Relaxed structures: AuAg2S2

In AuAg2S2, one S atom in 10 was replaced by N or Se. All runs used one cell of 25 atoms, in which the atoms and the lattice relaxed.

AuAg2S2 (I4/mmm), relaxed in rVV10:
{"group": "I4/mmm", "cell": {"a": 3.686, "c": 15.782}, "sites": [["Ag", "4e", 0, 0, 0.3493], ["Au", "2a", 0, 0, 0], ["S", "4e", 0, 0, 0.1489]]}

AuAg2S2 (I4/mmm), relaxed in HSE06+D3(BJ):
{"group": "I4/mmm", "cell": {"a": 3.587, "c": 15.261}, "sites": [["Ag", "4e", 0, 0, 0.3495], ["Au", "2a", 0, 0, 0], ["S", "4e", 0, 0, 0.1506]]}

N substituting for S in AuAg2S2 (I4/mmm), 1 in 10, relaxed in r2SCAN+D3(BJ):
{"group": "I4", "cell": {"a": 7.947, "c": 15.388}, "sites": [["Ag", "2a", 0, 0, 0.5443], ["Ag", "2a", 0, 0, 0.9033], ["Ag", "8c", 0.0966, 0.7269, 0.0526], ["Ag", "8c", 0.0986, 0.697, 0.3469], ["Au", "2a", 0, 0, 0.1877], ["Au", "8c", 0.0902, 0.7075, 0.6978], ["N", "2a", 0, 0, 0.0566], ["S", "2a", 0, 0, 0.3372], ["S", "8c", 0.0822, 0.6952, 0.5478], ["S", "8c", 0.1049, 0.7024, 0.8477]]}

N substituting for S in AuAg2S2 (I4/mmm), 1 in 10, relaxed in rVV10:
{"group": "I4", "cell": {"a": 8.107, "c": 15.757}, "sites": [["Ag", "2a", 0, 0, 0.5429], ["Ag", "2a", 0, 0, 0.9034], ["Ag", "8c", 0.0962, 0.7277, 0.0524], ["Ag", "8c", 0.0983, 0.697, 0.3482], ["Au", "2a", 0, 0, 0.1861], ["Au", "8c", 0.0883, 0.7089, 0.698], ["N", "2a", 0, 0, 0.0559], ["S", "2a", 0, 0, 0.3345], ["S", "8c", 0.0781, 0.6959, 0.5489], ["S", "8c", 0.1057, 0.7021, 0.8469]]}

N substituting for S in AuAg2S2 (I4/mmm), 1 in 10, relaxed in HSE06+D3(BJ):
{"group": "I4", "cell": {"a": 7.876, "c": 15.254}, "sites": [["Ag", "2a", 0, 0, 0.5423], ["Ag", "2a", 0, 0, 0.9042], ["Ag", "8c", 0.0965, 0.7301, 0.0525], ["Ag", "8c", 0.0986, 0.6964, 0.3479], ["Au", "2a", 0, 0, 0.1894], ["Au", "8c", 0.0875, 0.7078, 0.6972], ["N", "2a", 0, 0, 0.0578], ["S", "2a", 0, 0, 0.339], ["S", "8c", 0.0734, 0.6955, 0.5466], ["S", "8c", 0.1061, 0.7024, 0.8476]]}

Se substituting for S in AuAg2S2 (I4/mmm), 1 in 10, relaxed in r2SCAN+D3(BJ):
{"group": "I4", "cell": {"a": 8.119, "c": 15.455}, "sites": [["Ag", "2a", 0, 0, 0.5515], ["Ag", "2a", 0, 0, 0.8446], ["Ag", "8c", 0.0999, 0.6908, 0.05], ["Ag", "8c", 0.1004, 0.7002, 0.3496], ["Au", "2a", 0, 0, 0.205], ["Au", "8c", 0.1036, 0.6997, 0.6999], ["S", "2a", 0, 0, 0.3545], ["S", "8c", 0.0999, 0.6993, 0.8492], ["S", "8c", 0.107, 0.7019, 0.5505], ["Se", "2a", 0, 0, 0.0483]]}

Se substituting for S in AuAg2S2 (I4/mmm), 1 in 10, relaxed in rVV10:
{"group": "I4", "cell": {"a": 8.279, "c": 15.837}, "sites": [["Ag", "2a", 0, 0, 0.5497], ["Ag", "2a", 0, 0, 0.8465], ["Ag", "8c", 0.0999, 0.6905, 0.0486], ["Ag", "8c", 0.1003, 0.7001, 0.3505], ["Au", "2a", 0, 0, 0.2054], ["Au", "8c", 0.104, 0.6997, 0.6999], ["S", "2a", 0, 0, 0.3541], ["S", "8c", 0.0997, 0.6994, 0.8481], ["S", "8c", 0.1078, 0.7018, 0.5516], ["Se", "2a", 0, 0, 0.0494]]}

Se substituting for S in AuAg2S2 (I4/mmm), 1 in 10, relaxed in HSE06+D3(BJ):
{"group": "I4", "cell": {"a": 8.054, "c": 15.301}, "sites": [["Ag", "2a", 0, 0, 0.5513], ["Ag", "2a", 0, 0, 0.8453], ["Ag", "8c", 0.1, 0.6903, 0.0488], ["Ag", "8c", 0.1004, 0.7001, 0.3505], ["Au", "2a", 0, 0, 0.2049], ["Au", "8c", 0.1043, 0.6994, 0.6999], ["S", "2a", 0, 0, 0.3553], ["S", "8c", 0.1, 0.6992, 0.85], ["S", "8c", 0.1086, 0.7013, 0.5497], ["Se", "2a", 0, 0, 0.0476]]}
